Relaxed structures: La2RuSi

One point defect at a time was put into La2RuSi: Ru vacancy; Ru interstitial; B interstitial. The perfect cell has 28 atoms. Its lattice was held, and the atoms relaxed.

A neutral Ru vacancy in La2RuSi (R3m), 28-atom cell, relaxed in r2SCAN:
{"group": "R3", "cell": {"a": 11.152, "c": 23.338}, "sites": [["La", "3a", 0, 0, 0.0221], ["La", "3a", 0, 0, 0.8577], ["La", "9b", 0.0401, 0.2384, 0.5249], ["La", "9b", 0.0531, 0.2337, 0.6894], ["La", "9b", 0.1381, 0.7158, 0.8606], ["La", "9b", 0.1423, 0.7175, 0.022], ["Ru", "9b", 0.0542, 0.2437, 0.9326], ["Ru", "9b", 0.1382, 0.7102, 0.2652], ["Si", "3a", 0, 0, 0.6085], ["Si", "9b", 0.0529, 0.2458, 0.2808], ["Si", "9b", 0.1494, 0.7187, 0.6103]]}

A neutral Ru vacancy in La2RuSi (R3m), 28-atom cell, relaxed in PBEsol:
{"group": "R3", "cell": {"a": 11.059, "c": 22.49}, "sites": [["La", "3a", 0, 0, 0.1194], ["La", "3a", 0, 0, 0.2876], ["La", "9b", 0.0487, 0.8054, 0.9513], ["La", "9b", 0.0507, 0.8064, 0.7855], ["La", "9b", 0.1328, 0.4273, 0.2868], ["La", "9b", 0.1509, 0.4327, 0.1195], ["Ru", "9b", 0.0447, 0.8055, 0.5448], ["Ru", "9b", 0.1432, 0.4222, 0.8779], ["Si", "3a", 0, 0, 0.5357], ["Si", "9b", 0.0523, 0.8162, 0.1996], ["Si", "9b", 0.1442, 0.4261, 0.5286]]}

A neutral Ru interstitial in La2RuSi (R3m), 28-atom cell, relaxed in r2SCAN:
{"group": "R3", "cell": {"a": 11.152, "c": 23.338}, "sites": [["La", "3a", 0, 0, 0.4301], ["La", "3a", 0, 0, 0.5915], ["La", "9b", 0.0474, 0.2225, 0.0892], ["La", "9b", 0.0495, 0.24, 0.2595], ["La", "9b", 0.1476, 0.7155, 0.4289], ["La", "9b", 0.1524, 0.7141, 0.5967], ["Ru", "3a", 0, 0, 0.0167], ["Ru", "3a", 0, 0, 0.8377], ["Ru", "9b", 0.0455, 0.2343, 0.5119], ["Ru", "9b", 0.145, 0.714, 0.848], ["Si", "3a", 0, 0, 0.1806], ["Si", "9b", 0.0486, 0.2423, 0.843], ["Si", "9b", 0.1388, 0.7129, 0.1768]]}

A neutral Ru interstitial in La2RuSi (R3m), 28-atom cell, relaxed in PBEsol:
{"group": "R3", "cell": {"a": 11.059, "c": 22.49}, "sites": [["La", "3a", 0, 0, 0.1457], ["La", "3a", 0, 0, 0.9802], ["La", "9b", 0.0476, 0.8138, 0.6363], ["La", "9b", 0.0485, 0.8183, 0.8087], ["La", "9b", 0.1479, 0.4381, 0.1498], ["La", "9b", 0.1504, 0.4282, 0.9787], ["Ru", "3a", 0, 0, 0.5695], ["Ru", "3a", 0, 0, 0.7124], ["Ru", "9b", 0.047, 0.8109, 0.3922], ["Ru", "9b", 0.1413, 0.4334, 0.7283], ["Si", "3a", 0, 0, 0.3962], ["Si", "9b", 0.0423, 0.8038, 0.0631], ["Si", "9b", 0.1417, 0.427, 0.3925]]}

A neutral B interstitial in La2RuSi (R3m), 28-atom cell, relaxed in r2SCAN:
{"group": "R3", "cell": {"a": 11.152, "c": 23.338}, "sites": [["B", "3a", 0, 0, 0.8672], ["La", "3a", 0, 0, 0.4413], ["La", "3a", 0, 0, 0.6061], ["La", "9b", 0.013, 0.2229, 0.2568], ["La", "9b", 0.0376, 0.2439, 0.1014], ["La", "9b", 0.1117, 0.7201, 0.4233], ["La", "9b", 0.1469, 0.7192, 0.5937], ["Ru", "3a", 0, 0, 0.7726], ["Ru", "9b", 0.061, 0.2542, 0.5157], ["Ru", "9b", 0.1448, 0.7273, 0.8451], ["Si", "3a", 0, 0, 0.1766], ["Si", "9b", 0.0416, 0.2001, 0.8375], ["Si", "9b", 0.1533, 0.7269, 0.189]]}

A neutral B interstitial in La2RuSi (R3m), 28-atom cell, relaxed in PBEsol:
{"group": "R3", "cell": {"a": 11.059, "c": 22.49}, "sites": [["B", "3a", 0, 0, 0.7038], ["La", "3a", 0, 0, 0.1302], ["La", "3a", 0, 0, 0.9602], ["La", "9b", 0.0543, 0.8158, 0.6425], ["La", "9b", 0.0545, 0.6115, 0.484], ["La", "9b", 0.1229, 0.4456, 0.9793], ["La", "9b", 0.1273, 0.4202, 0.1386], ["Ru", "3a", 0, 0, 0.802], ["Ru", "9b", 0.0582, 0.8098, 0.3943], ["Ru", "9b", 0.1407, 0.4116, 0.7227], ["Si", "3a", 0, 0, 0.395], ["Si", "9b", 0.0611, 0.8208, 0.0462], ["Si", "9b", 0.1757, 0.4663, 0.4019]]}
